Relaxed structures: W3GeSi5

In W3GeSi5, every W atom was replaced by Mo or Ta. Each began in the structure of W3GeSi5, and the atoms and the lattice relaxed within its symmetry.

W3GeSi5 (Cm), relaxed in AM05 (VASP):
{"group": "Cm", "cell": {"a": 8.495, "b": 3.211, "c": 9.64, "beta": 112.21}, "sites": [["Ge", "2a", 0.333, 0, 0.7772], ["Si", "2a", 0.1636, 0.5, 0.5504], ["Si", "2a", 0.1649, 0.5, 0.8921], ["Si", "2a", 0.1665, 0.5, 0.2226], ["Si", "2a", 0.3346, 0, 0.4443], ["Si", "2a", 0.3349, 0, 0.1129], ["W", "2a", 0.0001, 0, 0.3329], ["W", "2a", 0.0025, 0, 0.004], ["W", "2a", 0.4999, 0.5, 0.6636]]}

Mo3GeSi5 (Cm), relaxed in PBE (Quantum ESPRESSO):
{"group": "Cm", "cell": {"a": 8.567, "b": 3.235, "c": 9.714, "beta": 112.18}, "sites": [["Ge", "2a", 0.3338, 0, 0.7772], ["Mo", "2a", 0.0001, 0, 0.6636], ["Mo", "2a", 0.0029, 0, 0.0042], ["Mo", "2a", 0.5, 0.5, 0.3328], ["Si", "2a", 0.1621, 0.5, 0.5495], ["Si", "2a", 0.1642, 0.5, 0.8924], ["Si", "2a", 0.1655, 0.5, 0.2222], ["Si", "2a", 0.3355, 0, 0.4446], ["Si", "2a", 0.336, 0, 0.1134]]}

Mo3GeSi5 (Cm), relaxed in AM05 (VASP):
{"group": "Cm", "cell": {"a": 8.495, "b": 3.199, "c": 9.607, "beta": 112.13}, "sites": [["Ge", "2a", 0.3336, 0, 0.7773], ["Mo", "2a", 0.0001, 0, 0.6639], ["Mo", "2a", 0.0025, 0, 0.0038], ["Mo", "2a", 0.5, 0.5, 0.3328], ["Si", "2a", 0.1628, 0.5, 0.5501], ["Si", "2a", 0.1645, 0.5, 0.8921], ["Si", "2a", 0.1658, 0.5, 0.2223], ["Si", "2a", 0.3352, 0, 0.4445], ["Si", "2a", 0.3356, 0, 0.1131]]}

Ta3GeSi5 (Cm), relaxed in AM05 (VASP):
{"group": "Cm", "cell": {"a": 8.819, "b": 3.263, "c": 9.789, "beta": 111.69}, "sites": [["Ge", "2a", 0.3314, 0, 0.7771], ["Si", "2a", 0.1663, 0.5, 0.5507], ["Si", "2a", 0.1674, 0.5, 0.8932], ["Si", "2a", 0.1697, 0.5, 0.2241], ["Si", "2a", 0.3316, 0, 0.1113], ["Si", "2a", 0.3319, 0, 0.4431], ["Ta", "2a", 0.0008, 0, 0.6643], ["Ta", "2a", 0.0013, 0, 0.0037], ["Ta", "2a", 0.4998, 0.5, 0.3325]]}

Ta3GeSi5 (Cm), held on the lattice of W3GeSi5, relaxed in PBE (Quantum ESPRESSO):
{"group": "Cm", "cell": {"a": 8.567, "b": 3.246, "c": 9.748, "beta": 112.27}, "sites": [["Ge", "2a", 0.3319, 0, 0.7773], ["Si", "2a", 0.1662, 0.5, 0.5506], ["Si", "2a", 0.1676, 0.5, 0.8933], ["Si", "2a", 0.1692, 0.5, 0.2241], ["Si", "2a", 0.3318, 0, 0.4429], ["Si", "2a", 0.3319, 0, 0.1115], ["Ta", "2a", 0.0005, 0, 0.664], ["Ta", "2a", 0.0012, 0, 0.0038], ["Ta", "2a", 0.4997, 0.5, 0.3324]]}

Ta3GeSi5 (Cm), held on the lattice of W3GeSi5, relaxed in AM05 (VASP):
{"group": "Cm", "cell": {"a": 8.496, "b": 3.21, "c": 9.641, "beta": 112.21}, "sites": [["Ge", "2a", 0.3316, 0, 0.7771], ["Si", "2a", 0.1666, 0.5, 0.551], ["Si", "2a", 0.1679, 0.5, 0.8932], ["Si", "2a", 0.1693, 0.5, 0.224], ["Si", "2a", 0.3316, 0, 0.1115], ["Si", "2a", 0.3317, 0, 0.4429], ["Ta", "2a", 0.0005, 0, 0.6645], ["Ta", "2a", 0.001, 0, 0.0033], ["Ta", "2a", 0.4997, 0.5, 0.3325]]}
